HfPdAu6 (C2/m)

This crystal was built from HfPdAu6 (C2/m) by rearranging the Pd and Hf atoms into a pattern of space group C2/m.

The geometry is from r2SCAN (our DFT code, 500 eV cutoff) under symmetry constraints. Single-point runs followed with the hybrid HSE06 (our DFT code). Values from PBEsol (our DFT code) and the machine-learned potential MACE-MPA-0 follow a separate relaxation.

Computing times, on virtual CPUs of a shared Intel Xeon server
Method | k-points | One run
r2SCAN (our DFT code) | 5×5×5 | 2.3 min on 16 CPUs
r2SCAN (VASP) | 5×5×5 | not given
PBEsol (our DFT code) | 5×5×5 | 4.5 min on 16 CPUs
HSE06 (our DFT code) | 5×5×5 | 7.8 min on 16 CPUs
MACE-MPA-0 | n/a | under 1 s on 1 CPU
One run is the wall time to compute the 24-atom cell from scratch, at fixed geometry with those k-points, plus any analysis of its bands, orbitals and charges, which differs between methods.

HSE06 tends to make a metal's bands too wide and its moments too large, so a GGA is often nearer to measurement. The density of states is a broadened average over interpolated bands, and can be 20% or more from the value at the Fermi level itself.

Monoclinic, C2/m (No. 12), with a = 8.872 Å, b = 12.681 Å, c = 8.482 Å, β = 118.6°
Pd 4h (0, 0.3365, 1/2), 2a (0, 0, 0)
Hf 2c (0, 0, 1/2), 4g (0, 0.3359, 0)
Au 8j (0.252, 0.3313, 0.379), 4i (0.244, 0, 0.372), 8j (0.249, 0.1658, 0.128), 4i (0.752, 0, 0.118), 8j (0.005, 0.1678, 0.753), 4i (0.507, 0, 0.252)

At 0 K, MACE-MPA-0 finds no imaginary vibration at the zone centre. In r2SCAN another ordering, of space group C2/m, lies 26 meV/atom lower.

Property | Method and value
Formation energy (eV/atom) | r2SCAN gives −0.266, PBEsol gives −0.272, MACE-MPA-0 gives −0.257
Volume per atom (Å³) | r2SCAN gives 17.45, PBEsol gives 16.99, MACE-MPA-0 gives 17.85
Bulk modulus (GPa) | MACE-MPA-0 gives 147
Density of states within 0.4 eV of E_F (states/eV per atom) | r2SCAN gives 0.42, HSE06 gives 0.34, PBEsol gives 0.45

It has no band gap in r2SCAN. It has none in HSE06 either.